Crystal record: SnZn4SeTe4 (I4/mmm)

This crystal was modelled from SnGe4SeTe4 (I4/mmm; itself made from GeTe by substitution) by replacing Ge by Zn.

Method
r2SCAN: meta-GGA DFT (VASP), gave the structure
PBEsol: plane-wave DFT (VASP), relaxed for itself
PET-MAD-S 1.6: machine-learned potential, relaxed for itself

Computing times, on virtual CPUs of a shared AMD EPYC server
Method | k-points | One run
r2SCAN (VASP) | 8×8×8 | 3.2 min on 16 CPUs
PBEsol (VASP) | 8×8×8 | 3.3 min on 2 CPUs
HSE06 (VASP) | 4×4×4 | 23 min on 16 CPUs
PET-MAD-S 1.6 | n/a | under 1 s on 1 CPU
One run is the wall time to compute the 10-atom cell from scratch, at fixed geometry with those k-points, plus any analysis of its bands, orbitals and charges, which differs between methods.

A machine-learned potential finds that this structure, once disturbed, distorts and gains at least 98 meV per atom. The density of states is a broadened average over interpolated bands, and can be 20% or more from the value at the Fermi level itself.

Structure
The crystal is tetragonal (I4/mmm). Its primitive cell in POSCAR format:
SnZn4SeTe4
1.0
0 -4.0741 0
-4.0741 0 0
2.0371 -2.0371 -14.5548
Zn Se Sn Te
4 1 1 4
Direct
0.899 0.101 0.202
0.2965 0.7035 0.4071
0.7035 0.2965 0.5929
0.101 0.899 0.798
0 0 0
0.5 0.5 0
0.8002 0.1998 0.3996
0.1998 0.8002 0.6004
0.6029 0.3971 0.7943
0.3971 0.6029 0.2057

Properties
Property | Method and value
Formation energy (eV/atom) | r2SCAN gives −0.269, PBEsol gives −0.219, PET-MAD-S 1.6 gives −0.289
Volume per atom (Å³) | r2SCAN gives 24.16, PBEsol gives 23.33, PET-MAD-S 1.6 gives 24.18
Bulk modulus (GPa) | PET-MAD-S 1.6 gives 55
Density of states at E_F (states/eV per atom) | r2SCAN gives 0.27, PBEsol gives 0.31

It has no band gap in r2SCAN.

Stability
At 0 K, PET-MAD-S 1.6 finds it unstable, with imaginary vibration at the zone centre (down to 60i cm⁻¹).